Relaxed structures: Cs2Te3

Shear strain was applied to Cs2Te3 between [100] and [010]. The strain is the decrease of the right angle between them, in hundredths of a radian. Only the atoms relaxed in the strained cells.

Cs2Te3 (Cmc21), +0.75% shear strain between [100] and [010], relaxed in r2SCAN (VASP):
{"group": "P2_1", "cell": {"a": 7.527, "b": 8.753, "c": 7.581, "beta": 109.58}, "sites": [["Cs", "2a", 0.0924, 0.8699, 0.9069], ["Cs", "2a", 0.4173, 0.6519, 0.583], ["Te", "2a", 0.0817, 0.0025, 0.4139], ["Te", "2a", 0.2163, 0.3118, 0.7849], ["Te", "2a", 0.4137, 0.5029, 0.0817]]}

Cs2Te3 (Cmc21), +0.75% shear strain between [100] and [010], relaxed in PBEsol (GPAW):
{"group": "P2_1", "cell": {"a": 7.349, "b": 8.351, "c": 7.401, "beta": 111.3}, "sites": [["Cs", "2a", 0.0842, 0.8682, 0.9149], ["Cs", "2a", 0.4176, 0.6525, 0.5827], ["Te", "2a", 0.0862, 0.0092, 0.4313], ["Te", "2a", 0.2237, 0.3001, 0.7766], ["Te", "2a", 0.4305, 0.509, 0.0857]]}

Cs2Te3 (Cmc21), +1.5% shear strain between [100] and [010], relaxed in r2SCAN (VASP):
{"group": "P2_1", "cell": {"a": 7.5, "b": 8.753, "c": 7.607, "beta": 109.58}, "sites": [["Cs", "2a", 0.092, 0.8699, 0.9065], ["Cs", "2a", 0.4175, 0.652, 0.5832], ["Te", "2a", 0.0817, 0.0023, 0.4141], ["Te", "2a", 0.2169, 0.3118, 0.7855], ["Te", "2a", 0.4135, 0.5031, 0.0816]]}

Cs2Te3 (Cmc21), +1.5% shear strain between [100] and [010], relaxed in PBEsol (GPAW):
{"group": "P2_1", "cell": {"a": 7.323, "b": 8.351, "c": 7.427, "beta": 111.31}, "sites": [["Cs", "2a", 0.0838, 0.8681, 0.9144], ["Cs", "2a", 0.4178, 0.6526, 0.5828], ["Te", "2a", 0.0864, 0.0093, 0.4317], ["Te", "2a", 0.2239, 0.3001, 0.7768], ["Te", "2a", 0.4301, 0.5089, 0.0855]]}

Cs2Te3 (Cmc21), +2.25% shear strain between [100] and [010], relaxed in r2SCAN (VASP):
{"group": "P2_1", "cell": {"a": 7.474, "b": 8.753, "c": 7.634, "beta": 109.59}, "sites": [["Cs", "2a", 0.0916, 0.8698, 0.9061], ["Cs", "2a", 0.4177, 0.652, 0.5834], ["Te", "2a", 0.0816, 0.0021, 0.4143], ["Te", "2a", 0.2176, 0.3118, 0.7862], ["Te", "2a", 0.4134, 0.5033, 0.0816]]}

Cs2Te3 (Cmc21), +2.25% shear strain between [100] and [010], relaxed in PBEsol (GPAW):
{"group": "P2_1", "cell": {"a": 7.298, "b": 8.351, "c": 7.452, "beta": 111.31}, "sites": [["Cs", "2a", 0.0833, 0.868, 0.914], ["Cs", "2a", 0.4179, 0.6527, 0.583], ["Te", "2a", 0.0865, 0.0094, 0.4322], ["Te", "2a", 0.224, 0.3001, 0.7769], ["Te", "2a", 0.4297, 0.5088, 0.0852]]}
